Relaxed structures: AlB7N8

Biaxial strain was applied to AlB7N8 in the (0001) plane. Positive strain is tensile. Indices refer to the conventional cell of the ordered crystal (P3m1). The atoms and the rest of the lattice relaxed, so that the only stress is the imposed one.

AlB7N8 (P3m1), relaxed in r2SCAN (VASP):
{"group": "P3m1", "cell": {"a": 2.62, "c": 17.365}, "sites": [["Al", "1b", "1/3", "2/3", 0.3761], ["B", "1b", "1/3", "2/3", 0.1157], ["B", "1b", "1/3", "2/3", 0.6324], ["B", "1b", "1/3", "2/3", 0.874], ["B", "1c", "2/3", "1/3", 0.2367], ["B", "1c", "2/3", "1/3", 0.5115], ["B", "1c", "2/3", "1/3", 0.7532], ["B", "1c", "2/3", "1/3", 0.9948], ["N", "1b", "1/3", "2/3", 0.0255], ["N", "1b", "1/3", "2/3", 0.2671], ["N", "1b", "1/3", "2/3", 0.5422], ["N", "1b", "1/3", "2/3", 0.7838], ["N", "1c", "2/3", "1/3", 0.1463], ["N", "1c", "2/3", "1/3", 0.4233], ["N", "1c", "2/3", "1/3", 0.663], ["N", "1c", "2/3", "1/3", 0.9046]]}

AlB7N8 (P3m1), relaxed in PBEsol (VASP):
{"group": "P3m1", "cell": {"a": 2.614, "c": 17.369}, "sites": [["Al", "1b", "1/3", "2/3", 0.3758], ["B", "1b", "1/3", "2/3", 0.1153], ["B", "1b", "1/3", "2/3", 0.6328], ["B", "1b", "1/3", "2/3", 0.874], ["B", "1c", "2/3", "1/3", 0.2362], ["B", "1c", "2/3", "1/3", 0.5122], ["B", "1c", "2/3", "1/3", 0.7534], ["B", "1c", "2/3", "1/3", 0.9946], ["N", "1b", "1/3", "2/3", 0.0252], ["N", "1b", "1/3", "2/3", 0.2661], ["N", "1b", "1/3", "2/3", 0.5427], ["N", "1b", "1/3", "2/3", 0.7839], ["N", "1c", "2/3", "1/3", 0.1457], ["N", "1c", "2/3", "1/3", 0.4241], ["N", "1c", "2/3", "1/3", 0.6633], ["N", "1c", "2/3", "1/3", 0.9045]]}

AlB7N8 (P3m1), -1% biaxial strain in the (0001) plane, relaxed in r2SCAN (VASP):
{"group": "P3m1", "cell": {"a": 2.593, "c": 17.392}, "sites": [["Al", "1b", "1/3", "2/3", 0.3758], ["B", "1b", "1/3", "2/3", 0.1155], ["B", "1b", "1/3", "2/3", 0.6325], ["B", "1b", "1/3", "2/3", 0.874], ["B", "1c", "2/3", "1/3", 0.2365], ["B", "1c", "2/3", "1/3", 0.5117], ["B", "1c", "2/3", "1/3", 0.7532], ["B", "1c", "2/3", "1/3", 0.9947], ["N", "1b", "1/3", "2/3", 0.0254], ["N", "1b", "1/3", "2/3", 0.2668], ["N", "1b", "1/3", "2/3", 0.5424], ["N", "1b", "1/3", "2/3", 0.7839], ["N", "1c", "2/3", "1/3", 0.1461], ["N", "1c", "2/3", "1/3", 0.4236], ["N", "1c", "2/3", "1/3", 0.6631], ["N", "1c", "2/3", "1/3", 0.9046]]}

AlB7N8 (P3m1), -1% biaxial strain in the (0001) plane, relaxed in PBEsol (VASP):
{"group": "P3m1", "cell": {"a": 2.588, "c": 17.398}, "sites": [["Al", "1b", "1/3", "2/3", 0.3754], ["B", "1b", "1/3", "2/3", 0.1151], ["B", "1b", "1/3", "2/3", 0.6329], ["B", "1b", "1/3", "2/3", 0.874], ["B", "1c", "2/3", "1/3", 0.2359], ["B", "1c", "2/3", "1/3", 0.5124], ["B", "1c", "2/3", "1/3", 0.7535], ["B", "1c", "2/3", "1/3", 0.9945], ["N", "1b", "1/3", "2/3", 0.0251], ["N", "1b", "1/3", "2/3", 0.2659], ["N", "1b", "1/3", "2/3", 0.543], ["N", "1b", "1/3", "2/3", 0.784], ["N", "1c", "2/3", "1/3", 0.1456], ["N", "1c", "2/3", "1/3", 0.4245], ["N", "1c", "2/3", "1/3", 0.6635], ["N", "1c", "2/3", "1/3", 0.9046]]}

AlB7N8 (P3m1), -0.5% biaxial strain in the (0001) plane, relaxed in r2SCAN (VASP):
{"group": "P3m1", "cell": {"a": 2.606, "c": 17.379}, "sites": [["Al", "1b", "1/3", "2/3", 0.3759], ["B", "1b", "1/3", "2/3", 0.1156], ["B", "1b", "1/3", "2/3", 0.6324], ["B", "1b", "1/3", "2/3", 0.874], ["B", "1c", "2/3", "1/3", 0.2366], ["B", "1c", "2/3", "1/3", 0.5116], ["B", "1c", "2/3", "1/3", 0.7532], ["B", "1c", "2/3", "1/3", 0.9948], ["N", "1b", "1/3", "2/3", 0.0254], ["N", "1b", "1/3", "2/3", 0.267], ["N", "1b", "1/3", "2/3", 0.5423], ["N", "1b", "1/3", "2/3", 0.7839], ["N", "1c", "2/3", "1/3", 0.1462], ["N", "1c", "2/3", "1/3", 0.4234], ["N", "1c", "2/3", "1/3", 0.6631], ["N", "1c", "2/3", "1/3", 0.9046]]}

AlB7N8 (P3m1), -0.5% biaxial strain in the (0001) plane, relaxed in PBEsol (VASP):
{"group": "P3m1", "cell": {"a": 2.601, "c": 17.384}, "sites": [["Al", "1b", "1/3", "2/3", 0.3756], ["B", "1b", "1/3", "2/3", 0.1152], ["B", "1b", "1/3", "2/3", 0.6329], ["B", "1b", "1/3", "2/3", 0.874], ["B", "1c", "2/3", "1/3", 0.2361], ["B", "1c", "2/3", "1/3", 0.5123], ["B", "1c", "2/3", "1/3", 0.7534], ["B", "1c", "2/3", "1/3", 0.9946], ["N", "1b", "1/3", "2/3", 0.0251], ["N", "1b", "1/3", "2/3", 0.266], ["N", "1b", "1/3", "2/3", 0.5429], ["N", "1b", "1/3", "2/3", 0.784], ["N", "1c", "2/3", "1/3", 0.1457], ["N", "1c", "2/3", "1/3", 0.4243], ["N", "1c", "2/3", "1/3", 0.6634], ["N", "1c", "2/3", "1/3", 0.9045]]}

AlB7N8 (P3m1), +0.5% biaxial strain in the (0001) plane, relaxed in r2SCAN (VASP):
{"group": "P3m1", "cell": {"a": 2.633, "c": 17.352}, "sites": [["Al", "1b", "1/3", "2/3", 0.3763], ["B", "1b", "1/3", "2/3", 0.1157], ["B", "1b", "1/3", "2/3", 0.6323], ["B", "1b", "1/3", "2/3", 0.874], ["B", "1c", "2/3", "1/3", 0.2368], ["B", "1c", "2/3", "1/3", 0.5114], ["B", "1c", "2/3", "1/3", 0.7531], ["B", "1c", "2/3", "1/3", 0.9948], ["N", "1b", "1/3", "2/3", 0.0255], ["N", "1b", "1/3", "2/3", 0.2672], ["N", "1b", "1/3", "2/3", 0.5421], ["N", "1b", "1/3", "2/3", 0.7838], ["N", "1c", "2/3", "1/3", 0.1463], ["N", "1c", "2/3", "1/3", 0.4231], ["N", "1c", "2/3", "1/3", 0.6629], ["N", "1c", "2/3", "1/3", 0.9046]]}

AlB7N8 (P3m1), +0.5% biaxial strain in the (0001) plane, relaxed in PBEsol (VASP):
{"group": "P3m1", "cell": {"a": 2.627, "c": 17.355}, "sites": [["Al", "1b", "1/3", "2/3", 0.3759], ["B", "1b", "1/3", "2/3", 0.1154], ["B", "1b", "1/3", "2/3", 0.6328], ["B", "1b", "1/3", "2/3", 0.874], ["B", "1c", "2/3", "1/3", 0.2363], ["B", "1c", "2/3", "1/3", 0.5121], ["B", "1c", "2/3", "1/3", 0.7534], ["B", "1c", "2/3", "1/3", 0.9947], ["N", "1b", "1/3", "2/3", 0.0252], ["N", "1b", "1/3", "2/3", 0.2662], ["N", "1b", "1/3", "2/3", 0.5426], ["N", "1b", "1/3", "2/3", 0.7839], ["N", "1c", "2/3", "1/3", 0.1458], ["N", "1c", "2/3", "1/3", 0.424], ["N", "1c", "2/3", "1/3", 0.6633], ["N", "1c", "2/3", "1/3", 0.9045]]}

AlB7N8 (P3m1), +1% biaxial strain in the (0001) plane, relaxed in r2SCAN (VASP):
{"group": "P3m1", "cell": {"a": 2.646, "c": 17.339}, "sites": [["Al", "1b", "1/3", "2/3", 0.3764], ["B", "1b", "1/3", "2/3", 0.1158], ["B", "1b", "1/3", "2/3", 0.6322], ["B", "1b", "1/3", "2/3", 0.874], ["B", "1c", "2/3", "1/3", 0.2369], ["B", "1c", "2/3", "1/3", 0.5112], ["B", "1c", "2/3", "1/3", 0.7531], ["B", "1c", "2/3", "1/3", 0.9949], ["N", "1b", "1/3", "2/3", 0.0255], ["N", "1b", "1/3", "2/3", 0.2673], ["N", "1b", "1/3", "2/3", 0.542], ["N", "1b", "1/3", "2/3", 0.7838], ["N", "1c", "2/3", "1/3", 0.1464], ["N", "1c", "2/3", "1/3", 0.4229], ["N", "1c", "2/3", "1/3", 0.6629], ["N", "1c", "2/3", "1/3", 0.9047]]}

AlB7N8 (P3m1), +1% biaxial strain in the (0001) plane, relaxed in PBEsol (VASP):
{"group": "P3m1", "cell": {"a": 2.64, "c": 17.341}, "sites": [["Al", "1b", "1/3", "2/3", 0.3761], ["B", "1b", "1/3", "2/3", 0.1154], ["B", "1b", "1/3", "2/3", 0.6327], ["B", "1b", "1/3", "2/3", 0.874], ["B", "1c", "2/3", "1/3", 0.2364], ["B", "1c", "2/3", "1/3", 0.5119], ["B", "1c", "2/3", "1/3", 0.7534], ["B", "1c", "2/3", "1/3", 0.9947], ["N", "1b", "1/3", "2/3", 0.0252], ["N", "1b", "1/3", "2/3", 0.2663], ["N", "1b", "1/3", "2/3", 0.5425], ["N", "1b", "1/3", "2/3", 0.7839], ["N", "1c", "2/3", "1/3", 0.1459], ["N", "1c", "2/3", "1/3", 0.4238], ["N", "1c", "2/3", "1/3", 0.6632], ["N", "1c", "2/3", "1/3", 0.9045]]}

AlB7N8 (P3m1), +1% biaxial strain in the (0001) plane, other dimensions held, relaxed in r2SCAN (VASP):
{"group": "P3m1", "cell": {"a": 2.646, "c": 17.365}, "sites": [["Al", "1b", "1/3", "2/3", 0.3764], ["B", "1b", "1/3", "2/3", 0.1158], ["B", "1b", "1/3", "2/3", 0.6322], ["B", "1b", "1/3", "2/3", 0.874], ["B", "1c", "2/3", "1/3", 0.2369], ["B", "1c", "2/3", "1/3", 0.5113], ["B", "1c", "2/3", "1/3", 0.7531], ["B", "1c", "2/3", "1/3", 0.9948], ["N", "1b", "1/3", "2/3", 0.0255], ["N", "1b", "1/3", "2/3", 0.2673], ["N", "1b", "1/3", "2/3", 0.5421], ["N", "1b", "1/3", "2/3", 0.7838], ["N", "1c", "2/3", "1/3", 0.1464], ["N", "1c", "2/3", "1/3", 0.423], ["N", "1c", "2/3", "1/3", 0.6629], ["N", "1c", "2/3", "1/3", 0.9046]]}

AlB7N8 (P3m1), +1% biaxial strain in the (0001) plane, other dimensions held, relaxed in PBEsol (VASP):
{"group": "P3m1", "cell": {"a": 2.64, "c": 17.369}, "sites": [["Al", "1b", "1/3", "2/3", 0.3761], ["B", "1b", "1/3", "2/3", 0.1154], ["B", "1b", "1/3", "2/3", 0.6327], ["B", "1b", "1/3", "2/3", 0.874], ["B", "1c", "2/3", "1/3", 0.2363], ["B", "1c", "2/3", "1/3", 0.512], ["B", "1c", "2/3", "1/3", 0.7534], ["B", "1c", "2/3", "1/3", 0.9947], ["N", "1b", "1/3", "2/3", 0.0252], ["N", "1b", "1/3", "2/3", 0.2663], ["N", "1b", "1/3", "2/3", 0.5426], ["N", "1b", "1/3", "2/3", 0.7839], ["N", "1c", "2/3", "1/3", 0.1458], ["N", "1c", "2/3", "1/3", 0.4238], ["N", "1c", "2/3", "1/3", 0.6632], ["N", "1c", "2/3", "1/3", 0.9045]]}
